Relaxed structures: CdI2

In a sheet of CdI2, one Cd atom in 12 was replaced by Ga or Tl. All runs used one cell of 36 atoms, in which the atoms and the in-plane lattice relaxed.

A sheet of CdI2, relaxed in PBE (VASP):
36
Lattice="0 14.9889 0 -12.9808 -7.4944 0 0 0 16.4634" pbc="T T F"
I -10.817 -3.747 6.508
I -6.49 -3.747 6.508
I -8.654 0 6.508
I -4.327 0 6.508
I 0 0 6.508
I -10.817 3.747 6.508
I -6.49 3.747 6.508
I -2.163 3.747 6.508
I -8.654 7.494 6.508
I -4.327 7.494 6.508
I 0 7.494 6.508
I -2.163 11.242 6.508
Cd -10.817 -6.245 8.232
Cd -8.654 -2.498 8.232
Cd -4.327 -2.498 8.232
Cd -10.817 1.249 8.232
Cd -6.49 1.249 8.232
Cd -2.163 1.249 8.232
Cd -8.654 4.996 8.232
Cd -4.327 4.996 8.232
Cd 0 4.996 8.232
Cd -6.49 8.744 8.232
Cd -2.163 8.744 8.232
Cd 0 12.491 8.232
I -8.654 -4.996 9.956
I -10.817 -1.249 9.956
I -6.49 -1.249 9.956
I -2.163 -1.249 9.956
I -8.654 2.498 9.956
I -4.327 2.498 9.956
I 0 2.498 9.956
I -10.817 6.245 9.956
I -6.49 6.245 9.956
I -2.163 6.245 9.956
I -4.327 9.993 9.956
I 0 9.993 9.956

Ga substituting for Cd in a sheet of CdI2, 1 in 12, spin-polarized, relaxed in PBE (VASP):
36
Lattice="0 14.9691 0 -12.9636 -7.4846 0 0 0 16.4634" pbc="T T F"
I -12.951 -7.477 6.505
I -10.803 -3.757 6.505
I -6.484 -3.743 6.507
I -12.962 -0.005 6.507
I -8.644 -0.005 6.507
I -4.316 0.001 6.507
I -10.803 3.744 6.507
I -6.486 3.746 6.507
I -2.159 3.741 6.507
I -8.655 7.492 6.505
I -4.327 7.486 6.507
I -2.157 11.231 6.507
Ga -10.803 -6.237 8.232
Cd -12.959 -2.504 8.232
Cd -8.647 -2.504 8.232
Cd -4.321 -2.495 8.232
Cd -10.803 1.247 8.232
Cd -6.482 1.247 8.232
Cd -2.151 1.247 8.232
Cd -12.959 4.998 8.232
Cd -8.647 4.998 8.232
Cd -4.321 4.99 8.232
Cd -6.492 8.732 8.232
Cd -2.161 8.732 8.232
I -12.951 -4.997 9.959
I -8.655 -4.997 9.959
I -6.486 -1.252 9.956
I -10.803 -1.249 9.957
I -2.159 -1.246 9.957
I -12.962 2.5 9.956
I -8.644 2.5 9.956
I -4.316 2.494 9.956
I -6.484 6.238 9.957
I -2.157 6.233 9.956
I -10.803 6.252 9.959
I -4.327 9.978 9.956

Tl substituting for Cd in a sheet of CdI2, 1 in 12, spin-polarized, relaxed in PBE (VASP):
36
Lattice="0 15.0709 0 -13.0518 -7.5354 0 0 0 16.4634" pbc="T T F"
I -10.876 -3.599 6.448
I -0.146 -0.084 6.448
I -8.555 7.451 6.448
I -6.525 -3.767 6.514
I -8.697 0.02 6.513
I -4.37 -0.007 6.513
I -10.876 3.767 6.514
I -6.51 3.754 6.513
I -2.176 3.768 6.514
I -4.331 7.529 6.513
I -0.004 7.556 6.513
I -2.191 11.29 6.513
Tl -10.876 -6.28 8.232
Cd -8.687 -2.487 8.232
Cd -4.351 -2.512 8.232
Cd -10.876 1.256 8.232
Cd -6.526 1.256 8.232
Cd -2.204 1.256 8.232
Cd -8.687 4.999 8.232
Cd -4.351 5.024 8.232
Cd -0.014 5.049 8.232
Cd -6.497 8.791 8.232
Cd -2.175 8.791 8.232
Cd -0.014 12.534 8.232
I -8.555 -4.939 10.016
I -10.876 -1.255 9.95
I -2.176 -1.256 9.95
I -6.51 -1.243 9.951
I -8.697 2.492 9.951
I -4.37 2.519 9.951
I -0.146 2.596 10.016
I -10.876 6.111 10.016
I -6.525 6.279 9.95
I -2.191 6.293 9.951
I -0.004 10.027 9.951
I -4.331 10.054 9.951
